Relaxed structures: UOsGa5

Biaxial strain was applied to UOsGa5 in the (100) plane. Positive strain is tensile. Indices refer to the conventional cell of the ordered crystal (P4/mmm). The atoms and the rest of the lattice relaxed, so that the only stress is the imposed one.

UOsGa5 (P4/mmm), spin-polarized, relaxed in PBEsol (our DFT code):
{"group": "P4/mmm", "cell": {"a": 4.325, "c": 6.61}, "sites": [["Ga", "1c", 0.5, 0.5, 0], ["Ga", "4i", 0, 0.5, 0.2998], ["Os", "1b", 0, 0, 0.5], ["U", "1a", 0, 0, 0]]}

UOsGa5 (P4/mmm), spin-polarized, relaxed in LDA (our DFT code):
{"group": "P4/mmm", "cell": {"a": 4.29, "c": 6.537}, "sites": [["Ga", "1c", 0.5, 0.5, 0], ["Ga", "4i", 0, 0.5, 0.2992], ["Os", "1b", 0, 0, 0.5], ["U", "1a", 0, 0, 0]]}

UOsGa5 (P4/mmm), spin-polarized, relaxed in r2SCAN (VASP):
{"group": "P4/mmm", "cell": {"a": 4.354, "c": 6.71}, "sites": [["Ga", "1c", 0.5, 0.5, 0], ["Ga", "4i", 0, 0.5, 0.3038], ["Os", "1b", 0, 0, 0.5], ["U", "1a", 0, 0, 0]]}

UOsGa5 (P4/mmm), +1% biaxial strain in the (100) plane, spin-polarized, relaxed in PBEsol (our DFT code):
{"group": "Pmmm", "cell": {"a": 4.3, "b": 4.369, "c": 6.676}, "sites": [["Ga", "1f", 0.5, 0.5, 0], ["Ga", "2r", 0, 0.5, 0.3012], ["Ga", "2s", 0.5, 0, 0.2998], ["Os", "1c", 0, 0, 0.5], ["U", "1a", 0, 0, 0]]}

UOsGa5 (P4/mmm), +2% biaxial strain in the (100) plane, spin-polarized, relaxed in PBEsol (our DFT code):
{"group": "Pmmm", "cell": {"a": 4.273, "b": 4.412, "c": 6.742}, "sites": [["Ga", "1f", 0.5, 0.5, 0], ["Ga", "2r", 0, 0.5, 0.3026], ["Ga", "2s", 0.5, 0, 0.2997], ["Os", "1c", 0, 0, 0.5], ["U", "1a", 0, 0, 0]]}

UOsGa5 (P4/mmm), +3% biaxial strain in the (100) plane, spin-polarized, relaxed in PBEsol (our DFT code):
{"group": "Pmmm", "cell": {"a": 4.247, "b": 4.455, "c": 6.808}, "sites": [["Ga", "1f", 0.5, 0.5, 0], ["Ga", "2r", 0, 0.5, 0.304], ["Ga", "2s", 0.5, 0, 0.2996], ["Os", "1c", 0, 0, 0.5], ["U", "1a", 0, 0, 0]]}

UOsGa5 (P4/mmm), +3% biaxial strain in the (100) plane, spin-polarized, relaxed in LDA (our DFT code):
{"group": "Pmmm", "cell": {"a": 4.21, "b": 4.419, "c": 6.734}, "sites": [["Ga", "1f", 0.5, 0.5, 0], ["Ga", "2r", 0, 0.5, 0.3033], ["Ga", "2s", 0.5, 0, 0.2989], ["Os", "1c", 0, 0, 0.5], ["U", "1a", 0, 0, 0]]}

UOsGa5 (P4/mmm), +3% biaxial strain in the (100) plane, spin-polarized, relaxed in r2SCAN (VASP):
{"group": "Pmmm", "cell": {"a": 4.282, "b": 4.485, "c": 6.91}, "sites": [["Ga", "1f", 0.5, 0.5, 0], ["Ga", "2r", 0, 0.5, 0.3092], ["Ga", "2s", 0.5, 0, 0.3047], ["Os", "1c", 0, 0, 0.5], ["U", "1a", 0, 0, 0]]}

UOsGa5 (P4/mmm), +3% biaxial strain in the (100) plane, other dimensions held, spin-polarized, relaxed in PBEsol (our DFT code):
{"group": "Pmmm", "cell": {"a": 4.325, "b": 4.455, "c": 6.808}, "sites": [["Ga", "1f", 0.5, 0.5, 0], ["Ga", "2r", 0, 0.5, 0.3039], ["Ga", "2s", 0.5, 0, 0.3014], ["Os", "1c", 0, 0, 0.5], ["U", "1a", 0, 0, 0]]}
